Monoclinic TaNb4P5 from first principles

This crystal was derived from TaNb4N5 (C2/m; itself made from NbN by substitution) by replacing N by P.

We optimised the atoms and lattice with plane-wave PBEsol in Quantum ESPRESSO, keeping the symmetry. For comparison we relaxed it with the machine-learned potential PET-OMat-S and optB86b-vdW (VASP).

Computing times, on virtual CPUs of a shared server
Method | k-points | One run
PBEsol (Quantum ESPRESSO) | 9×9×9 | 3.9 min on 16 CPUs
optB86b-vdW (VASP) | 9×9×9 | not given
r2SCAN (VASP) | 9×9×9 | not given
PET-OMat-S | n/a | under 1 s on 1 CPU
One run is the wall time to compute the 10-atom cell from scratch, at fixed geometry with those k-points, plus any analysis of its bands, orbitals and charges, which differs between methods.

A machine-learned potential finds that this structure, once disturbed, distorts and gains at least 170 meV per atom. The density of states is a broadened average over interpolated bands, and can be 20% or more from the value at the Fermi level itself. The formation energy's elemental references include orthorhombic P.

data_TaNb4P5
_symmetry_space_group_name_H-M 'C2/m'
_symmetry_Int_Tables_number 12
_cell_length_a 11.899
_cell_length_b 3.499
_cell_length_c 8.639
_cell_angle_alpha 90
_cell_angle_beta 117.88
_cell_angle_gamma 90
loop_
_atom_site_label
_atom_site_fract_x
_atom_site_fract_y
_atom_site_fract_z
P1 0.0909 0 0.3745
P2 0.3176 0 0.2134
P3 0 0.5 0
Nb1 0.8755 0 0.0644
Nb2 0.278 0 0.686
Ta1 0 0.5 0.5

Method | Formation energy (eV/atom) | Volume per atom (Å³) | Bulk modulus (GPa) | Density of states at E_F (states/eV per atom)
PBEsol | −0.674 | 15.90 | n/a | 0.60
PET-OMat-S | −0.580 | 16.59 | 161 | n/a
optB86b-vdW | n/a | 16.40 | n/a | 0.62

It has no band gap in PBEsol, and the states at the Fermi level are mainly Nb d.

At 0 K, PET-OMat-S finds it unstable, with imaginary vibration at the zone centre (down to 65i cm⁻¹).